Relaxed structures: Ti2SiGe

In Ti2SiGe, one Si atom in 8 was replaced by As or In. All runs used one cell of 32 atoms, in which the atoms and the lattice relaxed.

As substituting for Si in Ti2SiGe (Pmmm), 1 in 8, relaxed in PBE (GPAW):
{"group": "Fmmm", "cell": {"a": 9.103, "b": 14.673, "c": 14.989}, "sites": [["As", "4a", 0, 0, 0], ["Ge", "16k", 0.25, 0.1247, 0.25], ["Ge", "16o", 0.2307, 0.1262, 0.5], ["Si", "4b", 0, 0, 0.5], ["Si", "8c", 0, 0.25, 0.25], ["Si", "8h", 0, 0.2472, 0.5], ["Si", "8i", 0, 0, 0.2467], ["Ti", "16j", 0.25, 0.25, 0.1253], ["Ti", "16m", 0, 0.1237, 0.3708], ["Ti", "16m", 0, 0.1267, 0.1235], ["Ti", "16n", 0.2485, 0, 0.3754]]}

In substituting for Si in Ti2SiGe (Pmmm), 1 in 8, relaxed in PBE (GPAW):
{"group": "Fmmm", "cell": {"a": 8.887, "b": 14.804, "c": 15.291}, "sites": [["Ge", "16k", 0.25, 0.1258, 0.25], ["Ge", "16o", 0.2463, 0.1256, 0.5], ["In", "4a", 0, 0, 0], ["Si", "4b", 0, 0, 0.5], ["Si", "8c", 0, 0.25, 0.25], ["Si", "8h", 0, 0.2488, 0], ["Si", "8i", 0, 0, 0.2505], ["Ti", "16j", 0.25, 0.25, 0.1255], ["Ti", "16m", 0, 0.1251, 0.3743], ["Ti", "16m", 0, 0.1304, 0.1314], ["Ti", "16n", 0.2496, 0, 0.3725]]}
